Relaxed structures: CrPt6Ni

One point defect at a time was put into CrPt6Ni: Cr vacancy; Pt vacancy (next to 4 Ni and 8 Pt). The perfect cell has 32 atoms. Its lattice was held, and the atoms relaxed.

CrPt6Ni (P4/mmm), spin-polarized, relaxed in r2SCAN (VASP):
{"group": "P4/mmm", "cell": {"a": 3.877, "c": 7.747}, "sites": [["Cr", "1a", 0, 0, 0], ["Ni", "1b", 0, 0, 0.5], ["Pt", "1c", 0.5, 0.5, 0], ["Pt", "1d", 0.5, 0.5, 0.5], ["Pt", "4i", 0, 0.5, 0.2506]]}

CrPt6Ni (P4/mmm), spin-polarized, relaxed in PBEsol (VASP) (doubtful):
{"group": "P4/mmm", "cell": {"a": 3.838, "c": 7.668}, "sites": [["Cr", "1a", 0, 0, 0], ["Ni", "1b", 0, 0, 0.5], ["Pt", "1c", 0.5, 0.5, 0], ["Pt", "1d", 0.5, 0.5, 0.5], ["Pt", "4i", 0, 0.5, 0.249]]}

A neutral Cr vacancy in CrPt6Ni (P4/mmm), 32-atom cell, spin-polarized, relaxed in r2SCAN (VASP):
{"group": "I4/mmm", "cell": {"a": 7.753, "c": 15.494}, "sites": [["Cr", "2b", 0, 0, 0.5], ["Cr", "4c", 0, 0.5, 0], ["Ni", "4d", 0, 0.5, 0.25], ["Ni", "4e", 0, 0, 0.2497], ["Pt", "8f", 0.25, 0.25, 0.25], ["Pt", "8h", 0.2481, 0.2481, 0], ["Pt", "16n", 0, 0.2476, 0.1248], ["Pt", "16n", 0, 0.2516, 0.3746]]}

A neutral Pt vacancy (next to 4 Ni and 8 Pt) in CrPt6Ni (P4/mmm), 32-atom cell, spin-polarized, relaxed in PBEsol (VASP) (doubtful):
{"group": "I4/mmm", "cell": {"a": 7.675, "c": 15.336}, "sites": [["Cr", "8f", 0.25, 0.25, 0.25], ["Ni", "8h", 0.2472, 0.2472, 0.5], ["Pt", "2a", 0, 0, 0], ["Pt", "4c", 0, 0.5, 0], ["Pt", "4d", 0, 0.5, 0.25], ["Pt", "4e", 0, 0, 0.251], ["Pt", "16n", 0, 0.2456, 0.3779], ["Pt", "16n", 0, 0.2511, 0.1249]]}
